Relaxed structures: Rb

In pure Rb, every Rb atom was replaced by Na, K or In. Each began in the structure of Rb, and the atoms and the lattice relaxed within its symmetry.

Rb (Im-3m), relaxed in BLYP (SIESTA) (doubtful: the pseudopotential, basis or grid may have caused an error):
{"group": "Im-3m", "cell": {"a": 5.376}, "sites": [["Rb", "2a", 0, 0, 0]]}

Na (Im-3m), relaxed in BLYP (SIESTA):
{"group": "Im-3m", "cell": {"a": 4.186}, "sites": [["Na", "2a", 0, 0, 0]]}

K (Im-3m), relaxed in BLYP (SIESTA) (doubtful: the pseudopotential, basis or grid may have caused an error):
{"group": "Im-3m", "cell": {"a": 5.101}, "sites": [["K", "2a", 0, 0, 0]]}

In (Im-3m), relaxed in PBEsol (Quantum ESPRESSO):
{"group": "Im-3m", "cell": {"a": 3.718}, "sites": [["In", "2a", 0, 0, 0]]}

In (Im-3m), relaxed in BLYP (SIESTA):
{"group": "Im-3m", "cell": {"a": 3.999}, "sites": [["In", "2a", 0, 0, 0]]}
